Relaxed structures: W4Ge3Si5

The amount of Al in W4Ge3Si5 was varied, by putting it in place of one Si atom (next to 3 Ge, 2 Si and 5 W) in cells of 48 and 12 atoms. In each cell the atoms and the lattice relaxed.

W4Ge3Si5 (Amm2), relaxed in r2SCAN (VASP):
{"group": "Amm2", "cell": {"a": 9.211, "b": 4.607, "c": 7.942}, "sites": [["Ge", "2a", 0, 0, 0.165], ["Ge", "2a", 0, 0, 0.833], ["Ge", "2b", 0.5, 0, 0.1672], ["Si", "2b", 0.5, 0, 0.8363], ["Si", "4c", 0.2498, 0, 0.3385], ["Si", "4c", 0.2536, 0, 0.6626], ["W", "2a", 0, 0, 0.4996], ["W", "2b", 0.5, 0, 0.5009], ["W", "4c", 0.2523, 0, 0.9979]]}

W4Ge3Si5 (Amm2), relaxed in PBEsol (GPAW):
{"group": "Amm2", "cell": {"a": 9.184, "b": 4.591, "c": 7.96}, "sites": [["Ge", "2a", 0, 0, 0.1652], ["Ge", "2a", 0, 0, 0.8328], ["Ge", "2b", 0.5, 0, 0.1675], ["Si", "2b", 0.5, 0, 0.8359], ["Si", "4c", 0.2497, 0, 0.3379], ["Si", "4c", 0.2535, 0, 0.6632], ["W", "2a", 0, 0, 0.4996], ["W", "2b", 0.5, 0, 0.501], ["W", "4c", 0.2522, 0, 0.9979]]}

W4Ge3Si5 (Amm2), relaxed in LDA (Quantum ESPRESSO):
{"group": "Amm2", "cell": {"a": 9.123, "b": 4.562, "c": 7.905}, "sites": [["Ge", "2a", 0, 0, 0.1651], ["Ge", "2a", 0, 0, 0.8329], ["Ge", "2b", 0.5, 0, 0.1674], ["Si", "2b", 0.5, 0, 0.8361], ["Si", "4c", 0.2498, 0, 0.3381], ["Si", "4c", 0.2533, 0, 0.663], ["W", "2a", 0, 0, 0.4997], ["W", "2b", 0.5, 0, 0.501], ["W", "4c", 0.2522, 0, 0.9979]]}

W4Ge3Si5 (Amm2), relaxed in TM (VASP):
{"group": "Amm2", "cell": {"a": 9.158, "b": 4.58, "c": 7.947}, "sites": [["Ge", "2a", 0, 0, 0.1666], ["Ge", "2a", 0, 0, 0.833], ["Ge", "2b", 0.5, 0, 0.1693], ["Si", "2b", 0.5, 0, 0.8353], ["Si", "4c", 0.2499, 0, 0.3367], ["Si", "4c", 0.2533, 0, 0.6632], ["W", "2a", 0, 0, 0.4998], ["W", "2b", 0.5, 0, 0.501], ["W", "4c", 0.2523, 0, 0.9976]]}

W4Ge3Si5 (Amm2), relaxed in MS-B86bl (VASP):
{"group": "Amm2", "cell": {"a": 9.2, "b": 4.593, "c": 7.965}, "sites": [["Ge", "2a", 0, 0, 0.1636], ["Ge", "2a", 0, 0, 0.8314], ["Ge", "2b", 0.5, 0, 0.1687], ["Si", "2b", 0.5, 0, 0.8369], ["Si", "4c", 0.2496, 0, 0.3378], ["Si", "4c", 0.2536, 0, 0.6636], ["W", "2a", 0, 0, 0.4989], ["W", "2b", 0.5, 0, 0.5018], ["W", "4c", 0.2522, 0, 0.998]]}

Al substituting for Si (next to 3 Ge, 2 Si and 5 W) in W4Ge3Si5 (Amm2), 5% Al, relaxed in r2SCAN (VASP):
48
Lattice="0 -9.2118 0 -9.2154 0 0 0 4.6059 -7.962" pbc="T T T"
W -4.608 -2.34 -7.934
W -6.93 0 -7.949
W -2.285 0 -7.949
W -4.608 2.34 -7.934
Si -6.88 -2.306 -6.663
Si -2.335 -2.306 -6.663
Ge -4.608 0 -6.67
Si -6.88 2.306 -6.663
Si -2.335 2.306 -6.663
Ge -4.608 -4.606 -6.633
Ge 0 -4.606 -6.649
Ge 0 0 -6.643
Si -6.915 -4.606 -5.269
Si -2.301 -4.606 -5.269
Si -4.608 -2.296 -5.288
Ge 0 -2.301 -5.31
Si -6.911 0 -5.268
Si -2.305 0 -5.268
Si -4.608 2.296 -5.288
Ge 0 2.301 -5.31
W -4.608 -4.606 -4.007
W 0 -4.606 -3.985
W -6.895 -2.3 -3.997
W -2.321 -2.3 -3.997
W -4.608 0 -3.983
W 0 0 -3.981
W -6.895 2.3 -3.997
W -2.321 2.3 -3.997
Ge -4.608 -6.897 -2.65
Ge 0 -6.911 -2.664
Si -6.87 -4.606 -2.691
Si -2.345 -4.606 -2.691
Ge -4.608 -2.315 -2.65
Ge 0 -2.301 -2.664
Si -6.881 0 -2.685
Si -2.335 0 -2.685
Si -6.902 -6.895 -1.281
Si -2.314 -6.895 -1.281
Al -4.608 -4.606 -1.331
Ge 0 -4.606 -1.333
Si -6.902 -2.317 -1.281
Si -2.314 -2.317 -1.281
Si -4.608 0 -1.31
Ge 0 0 -1.33
W 0 -6.916 -0.005
W 0 -2.296 -0.005
W -6.897 0 -0.021
W -2.318 0 -0.021

Al substituting for Si (next to 3 Ge, 2 Si and 5 W) in W4Ge3Si5 (Amm2), 5% Al, relaxed in PBEsol (GPAW):
48
Lattice="0 -9.1825 0 -9.1883 0 0 0 4.5913 -7.9797" pbc="T T T"
W -4.594 -2.333 -7.952
W -6.911 0 -7.966
W -2.278 0 -7.966
W -4.594 2.333 -7.952
Ge 0 -4.591 -6.663
Si -6.861 -2.298 -6.674
Si -2.327 -2.298 -6.674
Ge -4.594 0 -6.683
Ge 0 0 -6.656
Si -6.861 2.298 -6.674
Si -2.327 2.298 -6.674
Ge -4.594 -4.591 -6.645
Si -6.895 -4.591 -5.285
Si -2.294 -4.591 -5.285
Si -4.594 -2.289 -5.303
Ge 0 -2.294 -5.323
Si -6.891 0 -5.284
Si -2.297 0 -5.284
Si -4.594 2.289 -5.303
Ge 0 2.294 -5.323
W -4.594 -4.591 -4.015
W 0 -4.591 -3.993
W -6.875 -2.293 -4.006
W -2.313 -2.293 -4.006
W -4.594 0 -3.992
W 0 0 -3.989
W -6.875 2.293 -4.006
W -2.313 2.293 -4.006
Ge -4.594 -6.878 -2.655
Ge 0 -6.889 -2.669
Si -6.854 -4.591 -2.693
Si -2.334 -4.591 -2.693
Ge -4.594 -2.305 -2.655
Ge 0 -2.294 -2.669
Si -6.862 0 -2.687
Si -2.326 0 -2.687
Si -6.884 -6.874 -1.288
Si -2.305 -6.874 -1.288
Al -4.594 -4.591 -1.335
Ge 0 -4.591 -1.336
Si -6.884 -2.308 -1.288
Si -2.305 -2.308 -1.288
Si -4.594 0 -1.315
Ge 0 0 -1.334
W 0 -6.894 -0.005
W 0 -2.289 -0.005
W -6.878 0 -0.021
W -2.311 0 -0.021

Al substituting for Si (next to 3 Ge, 2 Si and 5 W) in W4Ge3Si5 (Amm2), 5% Al, relaxed in MS-B86bl (VASP):
48
Lattice="0 -9.1955 0 -9.2008 0 0 0 4.5978 -7.9883" pbc="T T T"
W -4.6 -2.336 -7.959
W -6.92 0 -7.974
W -2.281 0 -7.974
W -4.6 2.336 -7.959
Ge -4.6 -4.598 -6.656
Ge 0 -4.598 -6.668
Si -6.872 -2.301 -6.68
Si -2.329 -2.301 -6.68
Ge -4.6 0 -6.687
Ge 0 0 -6.663
Si -6.872 2.301 -6.68
Si -2.329 2.301 -6.68
Si -6.903 -4.598 -5.294
Si -2.297 -4.598 -5.294
Si -4.6 -2.294 -5.309
Ge 0 -2.297 -5.325
Si -6.9 0 -5.291
Si -2.301 0 -5.291
Si -4.6 2.294 -5.309
Ge 0 2.297 -5.325
W -4.6 -4.598 -4.022
W 0 -4.598 -3.996
W -6.885 -2.296 -4.01
W -2.316 -2.296 -4.01
W -4.6 0 -3.995
W 0 0 -3.993
W -6.885 2.296 -4.01
W -2.316 2.296 -4.01
Ge -4.6 -6.888 -2.663
Ge 0 -6.898 -2.671
Si -6.863 -4.598 -2.695
Si -2.338 -4.598 -2.695
Ge -4.6 -2.307 -2.663
Ge 0 -2.297 -2.671
Si -6.873 0 -2.688
Si -2.328 0 -2.688
Si -6.892 -6.884 -1.291
Si -2.309 -6.884 -1.291
Al -4.6 -4.598 -1.339
Ge 0 -4.598 -1.333
Si -6.892 -2.311 -1.291
Si -2.309 -2.311 -1.291
Si -4.6 0 -1.317
Ge 0 0 -1.332
W 0 -6.904 -0.004
W 0 -2.292 -0.004
W -6.888 0 -0.021
W -2.313 0 -0.021

Al substituting for Si (next to 3 Ge, 2 Si and 5 W) in W4Ge3Si5 (Amm2), 20% Al, relaxed in r2SCAN (VASP):
12
Lattice="0 4.6074 0 0 -2.3037 4.0177 9.2127 0 0" pbc="T T T"
W 2.267 0 0.008
W 6.946 0 0.008
W 0 2.304 0.001
W 4.606 2.304 0.009
Ge 0 0 1.343
Ge 4.606 0 1.301
Si 2.337 2.304 1.312
Si 6.876 2.304 1.312
Si 2.33 0 2.723
Si 6.882 0 2.723
Ge 0 2.304 2.671
Al 4.606 2.304 2.659

Al substituting for Si (next to 3 Ge, 2 Si and 5 W) in W4Ge3Si5 (Amm2), 20% Al, relaxed in PBEsol (GPAW):
12
Lattice="0 4.5938 0 0 -2.2969 4.0264 9.1839 0 0" pbc="T T T"
W 2.26 0 0.009
W 6.924 0 0.009
W 0 2.297 0.002
W 4.592 2.297 0.009
Ge 0 0 1.347
Ge 4.592 0 1.304
Si 2.326 2.297 1.318
Si 6.858 2.297 1.318
Si 2.321 0 2.725
Si 6.863 0 2.725
Ge 0 2.297 2.678
Al 4.592 2.297 2.662

Al substituting for Si (next to 3 Ge, 2 Si and 5 W) in W4Ge3Si5 (Amm2), 20% Al, relaxed in LDA (Quantum ESPRESSO):
12
Lattice="0 4.5631 0 0 -2.2816 3.9962 9.1256 0 0" pbc="T T T"
W 2.246 0 0.009
W 6.88 0 0.009
W 0 2.282 0.001
W 4.563 2.282 0.009
Ge 0 0 1.336
Ge 4.563 0 1.292
Si 2.312 2.282 1.307
Si 6.814 2.282 1.307
Al 4.563 2.282 2.644
Si 2.307 0 2.706
Si 6.819 0 2.706
Ge 0 2.282 2.658

Al substituting for Si (next to 3 Ge, 2 Si and 5 W) in W4Ge3Si5 (Amm2), 20% Al, relaxed in MS-B86bl (VASP):
12
Lattice="0 4.5972 0 0 -2.2986 4.0312 9.1976 0 0" pbc="T T T"
W 2.262 0 0.01
W 6.936 0 0.01
W 0 2.299 0.002
W 4.599 2.299 0.009
Ge 4.599 0 1.303
Si 2.331 2.299 1.321
Si 6.867 2.299 1.321
Ge 0 0 1.353
Si 2.324 0 2.727
Si 6.874 0 2.727
Ge 0 2.299 2.678
Al 4.599 2.299 2.664
